Relaxed structures: LaBiAl2O6

In LaBiAl2O6, one Bi atom in 4 was replaced by Sn or Pb. All runs used one cell of 40 atoms, in which the atoms and the lattice relaxed.

Sn substituting for Bi in LaBiAl2O6 (R32), 1 in 4, spin-polarized, relaxed in r2SCAN (VASP):
{"group": "R32", "cell": {"a": 10.711, "c": 13.041}, "sites": [["Al", "6c", 0, 0, 0.2497], ["Al", "18f", 0.0016, 0.5004, 0.7511], ["Bi", "9d", 0, 0.4972, 0], ["La", "3b", 0, 0, 0.5], ["La", "9e", 0, 0.4993, 0.5], ["O", "9d", 0, 0.2774, 0], ["O", "9d", 0, 0.7861, 0], ["O", "9e", 0, 0.2286, 0.5], ["O", "9e", 0, 0.7262, 0.5], ["O", "18f", 0.0578, 0.8897, 0.6658], ["O", "18f", 0.0614, 0.1675, 0.1687], ["Sn", "3a", 0, 0, 0]]}

Sn substituting for Bi in LaBiAl2O6 (R32), 1 in 4, spin-polarized, relaxed in PBEsol (VASP):
{"group": "R32", "cell": {"a": 10.699, "c": 12.998}, "sites": [["Al", "6c", 0, 0, 0.2497], ["Al", "18f", 0.0015, 0.5004, 0.751], ["Bi", "9d", 0, 0.4977, 0], ["La", "3b", 0, 0, 0.5], ["La", "9e", 0, 0.4991, 0.5], ["O", "9d", 0, 0.2778, 0], ["O", "9d", 0, 0.786, 0], ["O", "9e", 0, 0.2273, 0.5], ["O", "9e", 0, 0.725, 0.5], ["O", "18f", 0.057, 0.8891, 0.6659], ["O", "18f", 0.0603, 0.1675, 0.1686], ["Sn", "3a", 0, 0, 0]]}

Pb substituting for Bi in LaBiAl2O6 (R32), 1 in 4, spin-polarized, relaxed in r2SCAN (VASP):
{"group": "R32", "cell": {"a": 10.729, "c": 13.057}, "sites": [["Al", "6c", 0, 0, 0.2501], ["Al", "18f", 0.0002, 0.4997, 0.7512], ["Bi", "9d", 0, 0.4979, 0], ["La", "3b", 0, 0, 0.5], ["La", "9e", 0, 0.4995, 0.5], ["O", "9d", 0, 0.2765, 0], ["O", "9d", 0, 0.7778, 0], ["O", "9e", 0, 0.2286, 0.5], ["O", "9e", 0, 0.7276, 0.5], ["O", "18f", 0.058, 0.8907, 0.6657], ["O", "18f", 0.0627, 0.1686, 0.1694], ["Pb", "3a", 0, 0, 0]]}

Pb substituting for Bi in LaBiAl2O6 (R32), 1 in 4, spin-polarized, relaxed in PBEsol (VASP):
{"group": "R32", "cell": {"a": 10.715, "c": 13.011}, "sites": [["Al", "6c", 0, 0, 0.25], ["Al", "18f", 0.0003, 0.4997, 0.7511], ["Bi", "9d", 0, 0.4986, 0], ["La", "3b", 0, 0, 0.5], ["La", "9e", 0, 0.4994, 0.5], ["O", "9d", 0, 0.2771, 0], ["O", "9d", 0, 0.7779, 0], ["O", "9e", 0, 0.2272, 0.5], ["O", "9e", 0, 0.7263, 0.5], ["O", "18f", 0.0571, 0.8899, 0.6658], ["O", "18f", 0.0614, 0.1686, 0.1693], ["Pb", "3a", 0, 0, 0]]}
